Relaxed structures: TaS2

The amount of Sn in TaS2 was varied, by putting it in place of one S atom in cells of 54, 24 and 6 atoms. In each cell the atoms and the lattice relaxed.

Sn substituting for S in TaS2 (P63/mmc), 2.78% Sn, relaxed in r2SCAN+D3(BJ) (our DFT code):
{"group": "P3m1", "cell": {"a": 9.949, "c": 12.063}, "sites": [["S", "1a", 0, 0, 0.3599], ["S", "1b", "1/3", "2/3", 0.1249], ["S", "1b", "1/3", "2/3", 0.3797], ["S", "1c", "2/3", "1/3", 0.1173], ["S", "1c", "2/3", "1/3", 0.3838], ["S", "3d", 0.1081, 0.2162, 0.8776], ["S", "3d", 0.1085, 0.5542, 0.8828], ["S", "3d", 0.1107, 0.5553, 0.6235], ["S", "3d", 0.1122, 0.2244, 0.6264], ["S", "3d", 0.445, 0.2225, 0.8808], ["S", "3d", 0.4476, 0.2238, 0.6197], ["S", "6e", 0.0008, 0.3323, 0.1227], ["S", "6e", 0.3368, 0.0004, 0.3824], ["Sn", "1a", 0, 0, 0.0324], ["Ta", "3d", 0.2208, 0.4416, 0.2525], ["Ta", "3d", 0.2273, 0.4545, 0.754], ["Ta", "3d", 0.2337, 0.1168, 0.7475], ["Ta", "3d", 0.239, 0.1195, 0.2566], ["Ta", "3d", 0.5558, 0.1115, 0.7514], ["Ta", "3d", 0.56, 0.1199, 0.251]]}

Sn substituting for S in TaS2 (P63/mmc), 2.78% Sn, relaxed in rVV10 (our DFT code):
{"group": "P3m1", "cell": {"a": 10.081, "c": 12.18}, "sites": [["S", "1a", 0, 0, 0.3611], ["S", "1b", "1/3", "2/3", 0.124], ["S", "1b", "1/3", "2/3", 0.3819], ["S", "1c", "2/3", "1/3", 0.1182], ["S", "1c", "2/3", "1/3", 0.3849], ["S", "3d", 0.1087, 0.2175, 0.8762], ["S", "3d", 0.1089, 0.5544, 0.8825], ["S", "3d", 0.1106, 0.5553, 0.6214], ["S", "3d", 0.1122, 0.2245, 0.6235], ["S", "3d", 0.4447, 0.2223, 0.8801], ["S", "3d", 0.4479, 0.224, 0.6184], ["S", "6e", 0.0004, 0.3372, 0.3848], ["S", "6e", 0.001, 0.3317, 0.1231], ["Sn", "1a", 0, 0, 0.0368], ["Ta", "3d", 0.2217, 0.4434, 0.2534], ["Ta", "3d", 0.2271, 0.4541, 0.7525], ["Ta", "3d", 0.2322, 0.1161, 0.7458], ["Ta", "3d", 0.2411, 0.1206, 0.259], ["Ta", "3d", 0.5554, 0.1109, 0.7505], ["Ta", "3d", 0.5594, 0.1189, 0.252]]}

Sn substituting for S in TaS2 (P63/mmc), 6.25% Sn, relaxed in r2SCAN+D3(BJ) (our DFT code):
{"group": "P3m1", "cell": {"a": 6.606, "c": 11.959}, "sites": [["S", "1a", 0, 0, 0.3735], ["S", "1c", "2/3", "1/3", 0.6181], ["S", "1c", "2/3", "1/3", 0.8869], ["S", "3d", 0.0015, 0.5007, 0.1211], ["S", "3d", 0.1605, 0.321, 0.8836], ["S", "3d", 0.1671, 0.3341, 0.6265], ["S", "3d", 0.5015, 0.0029, 0.3842], ["Sn", "1a", 0, 0, 0.0447], ["Ta", "1b", "1/3", "2/3", 0.2525], ["Ta", "1b", "1/3", "2/3", 0.7568], ["Ta", "3d", 0.341, 0.1705, 0.255], ["Ta", "3d", 0.3484, 0.1742, 0.752]]}

Sn substituting for S in TaS2 (P63/mmc), 6.25% Sn, relaxed in rVV10 (our DFT code):
{"group": "P3m1", "cell": {"a": 6.69, "c": 12.189}, "sites": [["S", "1a", 0, 0, 0.3785], ["S", "1c", "2/3", "1/3", 0.6171], ["S", "1c", "2/3", "1/3", 0.8834], ["S", "3d", 0.0016, 0.5008, 0.1243], ["S", "3d", 0.1626, 0.3251, 0.8798], ["S", "3d", 0.1665, 0.3329, 0.6231], ["S", "3d", 0.5013, 0.0027, 0.3866], ["Sn", "1a", 0, 0, 0.0487], ["Ta", "1b", "1/3", "2/3", 0.2552], ["Ta", "1b", "1/3", "2/3", 0.7517], ["Ta", "3d", 0.3394, 0.1697, 0.2584], ["Ta", "3d", 0.346, 0.173, 0.7495]]}

Sn substituting for S in TaS2 (P63/mmc), 6.25% Sn, relaxed in HSE06+D3(BJ) (our DFT code):
{"group": "P3m1", "cell": {"a": 6.512, "c": 11.55}, "sites": [["S", "1a", 0, 0, 0.3824], ["S", "1c", "2/3", "1/3", 0.611], ["S", "1c", "2/3", "1/3", 0.8905], ["S", "3d", 0.0007, 0.5004, 0.1175], ["S", "3d", 0.1606, 0.3212, 0.886], ["S", "3d", 0.1669, 0.3338, 0.6198], ["S", "3d", 0.5011, 0.0022, 0.3899], ["Sn", "1a", 0, 0, 0.0473], ["Ta", "1b", "1/3", "2/3", 0.2534], ["Ta", "1b", "1/3", "2/3", 0.7548], ["Ta", "3d", 0.3388, 0.1694, 0.2568], ["Ta", "3d", 0.3495, 0.1747, 0.75]]}

Sn substituting for S in TaS2 (P63/mmc), 25% Sn, relaxed in r2SCAN+D3(BJ) (our DFT code) (doubtful):
6
Lattice="3.2661 0 0 -1.633 2.8285 0 0 0 12.3727" pbc="T T T"
Sn 0 1.886 1.019
Ta 0 0 3.325
S 0 1.886 4.866
S 1.633 0.943 7.724
Ta 0 0 9.299
S 1.633 0.943 10.885

Sn substituting for S in TaS2 (P63/mmc), 25% Sn, relaxed in rVV10 (our DFT code):
6
Lattice="3.3137 0 0 -1.6568 2.8697 0 0 0 12.9833" pbc="T T T"
Sn 0 1.913 1.193
Ta 0 0 3.639
S 0 1.913 5.186
S 1.657 0.957 8.049
Ta 0 0 9.645
S 1.657 0.957 11.238

Sn substituting for S in TaS2 (P63/mmc), 25% Sn, relaxed in LDA (Quantum ESPRESSO):
6
Lattice="3.225 0 0 -1.6125 2.793 0 0 0 11.9512" pbc="T T T"
Sn 0 1.862 0.962
Ta 0 0 3.225
S 0 1.862 4.766
S 1.613 0.931 7.388
Ta 0 0 8.962
S 1.613 0.931 10.551

Sn substituting for S in TaS2 (P63/mmc), 25% Sn, relaxed in r2SCAN+rVV10 (VASP):
6
Lattice="3.2718 0 0 -1.6359 2.8335 0 0 0 12.7055" pbc="T T T"
Sn 0 1.889 1.117
Ta 0 0 3.487
S 0 1.889 5.022
S 1.636 0.944 7.918
Ta 0 0 9.497
S 1.636 0.944 11.075

Sn substituting for S in TaS2 (P63/mmc), 25% Sn, relaxed in HSE06+D3(BJ) (our DFT code):
6
Lattice="3.2182 0 0 -1.6091 2.7871 0 0 0 11.7984" pbc="T T T"
Sn 0 1.858 0.911
Ta 0 0 3.14
S 0 1.858 4.693
S 1.609 0.929 7.298
Ta 0 0 8.871
S 1.609 0.929 10.483
